Relaxed structures: PbAl2ZrO6

In PbAl2ZrO6, every Al atom was replaced by Sc or Ti. Each began in the structure of PbAl2ZrO6, and the atoms and the lattice relaxed within its symmetry.

PbAl2ZrO6 (I-42m), unstable to distortion according to a learned potential, relaxed in PBEsol (VASP):
{"group": "I-42m", "cell": {"a": 5.215, "c": 7.578}, "sites": [["Al", "4d", 0, 0.5, 0.25], ["O", "4c", 0, 0.5, 0], ["O", "8i", 0.183, 0.183, 0.7161], ["Pb", "2a", 0, 0, 0], ["Zr", "2b", 0, 0, 0.5]]}

PbSc2ZrO6 (I-42m), held on the lattice of PbAl2ZrO6, relaxed in PBEsol (VASP):
{"group": "I-42m", "cell": {"a": 5.215, "c": 7.578}, "sites": [["O", "4c", 0, 0.5, 0], ["O", "8i", 0.1665, 0.1665, 0.7102], ["Pb", "2a", 0, 0, 0], ["Sc", "4d", 0, 0.5, 0.25], ["Zr", "2b", 0, 0, 0.5]]}
